Relaxed structures: LiZn

Films of LiZn with (001) faces were cut to different thicknesses. Each has the bulk's composition, and bare surfaces. The in-plane lattice was held at the bulk's, and all atoms relaxed.

The (001) surface of LiZn (Fd-3m), 4.5 Å film, relaxed in LDA (GPAW):
6
Lattice="4.2043 0 0 0 4.2043 0 0 0 15.9744" pbc="T T F"
Li 0 0 6.095
Zn 2.102 2.102 6.609
Li 2.102 0 7.987
Zn 0 2.102 7.987
Zn 0 0 9.366
Li 2.102 2.102 9.879

The (001) surface of LiZn (Fd-3m), 5.9 Å film, relaxed in LDA (GPAW):
8
Lattice="4.2043 0 0 0 4.2043 0 0 0 17.4616" pbc="T T F"
Li 0 0 6.188
Zn 2.102 2.102 6.665
Li 2.102 0 7.965
Zn 0 2.102 7.971
Zn 0 0 9.49
Li 2.102 2.102 9.497
Zn 2.102 0 10.797
Li 0 2.102 11.273

The (001) surface of LiZn (Fd-3m), 7.4 Å film, relaxed in LDA (GPAW):
10
Lattice="4.2043 0 0 0 4.2043 0 0 0 18.9487" pbc="T T F"
Li 0 0 6.171
Zn 2.102 2.102 6.648
Zn 0 2.102 7.932
Li 2.102 0 8.029
Zn 0 0 9.474
Li 2.102 2.102 9.474
Li 0 2.102 10.919
Zn 2.102 0 11.017
Zn 2.102 2.102 12.301
Li 0 0 12.777

The (001) surface of LiZn (Fd-3m), 8.9 Å film, relaxed in LDA (GPAW):
12
Lattice="4.2043 0 0 0 4.2043 0 0 0 20.4359" pbc="T T F"
Li 0 0 6.235
Zn 2.102 2.102 6.68
Zn 0 2.102 7.967
Li 2.102 0 8.074
Zn 0 0 9.471
Li 2.102 2.102 9.556
Li 0 2.102 10.88
Zn 2.102 0 10.965
Li 0 0 12.362
Zn 2.102 2.102 12.469
Zn 0 2.102 13.756
Li 2.102 0 14.201
